Relaxed structures: HfZr2TiS8

One point defect at a time was put into a sheet of HfZr2TiS8: S vacancy (site 1 of 8); S vacancy (site 8 of 8). The perfect cell has 36 atoms. Its lattice was held, and the atoms relaxed.

A sheet of HfZr2TiS8, relaxed in r2SCAN:
36
Lattice="10.8671 0 0 0 12.5283 0 0 0 15.9812" pbc="T T F"
S 1.811 0.996 6.515
S 5.434 0.996 6.515
S 9.056 0.996 6.515
S 0 4.219 6.544
S 3.622 4.219 6.544
S 7.245 4.219 6.544
S 1.811 7.417 6.593
S 5.434 7.417 6.593
S 9.056 7.417 6.593
S 0 10.339 6.596
S 3.622 10.339 6.596
S 7.245 10.339 6.596
Hf 0 12.464 7.948
Hf 3.622 12.464 7.948
Hf 7.245 12.464 7.948
Zr 1.811 3.121 7.975
Zr 5.434 3.121 7.975
Zr 9.056 3.121 7.975
Zr 0 6.331 8.036
Zr 3.622 6.331 8.036
Zr 7.245 6.331 8.036
Ti 1.811 9.406 7.989
Ti 5.434 9.406 7.989
Ti 9.056 9.406 7.989
S 0 2.025 9.415
S 3.622 2.025 9.415
S 7.245 2.025 9.415
S 0 8.48 9.387
S 3.622 8.48 9.387
S 7.245 8.48 9.387
S 1.811 11.406 9.379
S 5.434 11.406 9.379
S 9.056 11.406 9.379
S 1.811 5.228 9.464
S 5.434 5.228 9.464
S 9.056 5.228 9.464

A sheet of HfZr2TiS8, relaxed in PBEsol:
36
Lattice="10.6953 0 0 0 12.3251 0 0 0 15.9812" pbc="T T F"
S 1.783 0.984 6.499
S 5.348 0.984 6.499
S 8.913 0.984 6.499
S 0 4.155 6.532
S 3.565 4.155 6.532
S 7.13 4.155 6.532
S 1.783 7.296 6.581
S 5.348 7.296 6.581
S 8.913 7.296 6.581
S 0 10.162 6.584
S 3.565 10.162 6.584
S 7.13 10.162 6.584
Hf 0 12.26 7.947
Hf 3.565 12.26 7.947
Hf 7.13 12.26 7.947
Zr 1.783 3.073 7.975
Zr 5.348 3.073 7.975
Zr 8.913 3.073 7.975
Zr 0 6.231 8.038
Zr 3.565 6.231 8.038
Zr 7.13 6.231 8.038
Ti 1.783 9.252 7.988
Ti 5.348 9.252 7.988
Ti 8.913 9.252 7.988
S 0 1.993 9.428
S 3.565 1.993 9.428
S 7.13 1.993 9.428
S 0 8.349 9.397
S 3.565 8.349 9.397
S 7.13 8.349 9.397
S 1.783 11.219 9.394
S 5.348 11.219 9.394
S 8.913 11.219 9.394
S 1.783 5.14 9.478
S 5.348 5.14 9.478
S 8.913 5.14 9.478

A neutral S vacancy (site 1 of 8) in a sheet of HfZr2TiS8, 36-atom cell, relaxed in r2SCAN:
35
Lattice="10.8671 0 0 0 12.5283 0 0 0 15.9812" pbc="T T F"
S 1.811 0.804 6.421
S 1.811 7.393 6.534
S 5.57 7.494 6.475
S 8.919 7.494 6.475
S 5.439 0.989 6.578
S 9.05 0.989 6.578
S 0.069 4.239 6.603
S 3.554 4.239 6.603
S 7.245 4.228 6.586
S 3.642 10.346 6.61
S 10.847 10.346 6.61
S 7.245 10.398 6.644
Zr 1.811 2.785 7.728
Zr 3.829 6.514 7.761
Zr 10.661 6.514 7.761
Zr 5.416 3.132 8.003
Zr 9.073 3.132 8.003
Ti 1.811 9.383 8.017
Hf 3.672 12.347 8.016
Hf 10.817 12.347 8.016
Hf 7.245 12.505 8.026
Zr 7.245 6.334 8.129
Ti 5.511 9.458 8.061
Ti 8.979 9.458 8.061
S 0.08 2.05 9.383
S 3.543 2.05 9.383
S 5.332 5.304 9.429
S 9.158 5.304 9.429
S 0.019 8.37 9.372
S 3.603 8.37 9.372
S 1.811 11.366 9.43
S 7.245 2.088 9.47
S 7.245 8.474 9.477
S 5.443 11.414 9.496
S 9.047 11.414 9.496

A neutral S vacancy (site 1 of 8) in a sheet of HfZr2TiS8, 36-atom cell, relaxed in PBEsol:
35
Lattice="10.6953 0 0 0 12.3251 0 0 0 15.9812" pbc="T T F"
S 1.783 0.779 6.412
S 1.783 7.287 6.507
S 5.489 7.387 6.477
S 8.772 7.387 6.477
S 5.356 0.966 6.561
S 8.904 0.966 6.561
S 0.064 4.171 6.569
S 3.501 4.171 6.569
S 7.13 4.171 6.567
S 3.588 10.172 6.598
S 7.13 10.212 6.638
S 10.673 10.172 6.598
Zr 1.783 2.745 7.726
Zr 3.759 6.405 7.764
Zr 10.502 6.405 7.764
Zr 5.326 3.082 7.992
Zr 8.935 3.082 7.992
Ti 1.783 9.237 8.001
Hf 3.612 12.15 8.025
Hf 10.649 12.15 8.025
Hf 7.13 12.307 8.035
Zr 7.13 6.224 8.13
Ti 5.424 9.305 8.075
Ti 8.837 9.305 8.075
S 0.081 2.021 9.396
S 3.485 2.021 9.396
S 5.239 5.217 9.439
S 9.021 5.217 9.439
S 0.017 8.238 9.382
S 3.548 8.238 9.382
S 1.783 11.166 9.449
S 7.13 2.057 9.479
S 7.13 8.343 9.498
S 5.357 11.221 9.52
S 8.904 11.221 9.52

A neutral S vacancy (site 8 of 8) in a sheet of HfZr2TiS8, 36-atom cell, spin-polarized, relaxed in r2SCAN:
35
Lattice="10.8671 0 0 0 12.5283 0 0 0 15.9812" pbc="T T F"
S 5.559 1.09 6.44
S 8.931 1.09 6.44
S 1.811 0.966 6.547
S 1.811 7.228 6.498
S 3.644 4.2 6.609
S 7.245 4.194 6.621
S 10.846 4.2 6.609
S 5.431 7.361 6.573
S 9.059 7.361 6.573
S 7.245 10.349 6.595
S 0.089 10.388 6.638
S 3.533 10.388 6.638
Hf 3.847 0.071 7.7
Hf 10.643 0.071 7.7
Ti 1.811 9.101 7.757
Zr 1.811 3.15 8.016
Zr 7.245 6.419 8.047
Ti 5.427 9.385 7.984
Ti 9.063 9.385 7.984
Hf 7.245 12.379 8.013
Zr 5.471 3.204 8.113
Zr 9.019 3.204 8.113
Zr 3.672 6.309 8.104
Zr 10.817 6.309 8.104
S 0.109 8.515 9.333
S 3.513 8.515 9.333
S 0.002 1.915 9.387
S 3.62 1.915 9.387
S 7.245 8.501 9.42
S 5.354 11.477 9.359
S 9.136 11.477 9.359
S 7.245 2.014 9.48
S 1.811 5.19 9.515
S 5.447 5.26 9.567
S 9.042 5.26 9.567

A neutral S vacancy (site 8 of 8) in a sheet of HfZr2TiS8, 36-atom cell, spin-polarized, relaxed in PBEsol (doubtful):
35
Lattice="10.6953 0 0 0 12.3251 0 0 0 15.9812" pbc="T T F"
S 5.478 1.09 6.428
S 8.783 1.09 6.428
S 1.783 0.967 6.481
S 1.783 7.121 6.484
S 7.13 4.145 6.612
S 3.593 4.155 6.584
S 10.668 4.155 6.584
S 5.351 7.27 6.588
S 8.909 7.27 6.588
S 0.074 10.194 6.609
S 3.491 10.194 6.609
S 7.13 10.187 6.575
Hf 3.768 0.076 7.691
Hf 10.493 0.076 7.691
Ti 1.783 8.948 7.767
Zr 1.783 3.097 7.998
Ti 5.34 9.228 7.964
Ti 8.921 9.228 7.964
Hf 7.13 12.213 8.025
Zr 5.384 3.155 8.119
Zr 8.876 3.155 8.119
Zr 3.595 6.178 8.114
Zr 10.665 6.178 8.114
Zr 7.13 6.294 8.084
S 5.257 11.268 9.349
S 9.003 11.268 9.349
S 0.014 1.867 9.392
S 3.551 1.867 9.392
S 0.088 8.38 9.355
S 3.478 8.38 9.355
S 7.13 8.384 9.43
S 7.13 1.977 9.517
S 1.783 5.083 9.55
S 5.355 5.165 9.607
S 8.905 5.165 9.607
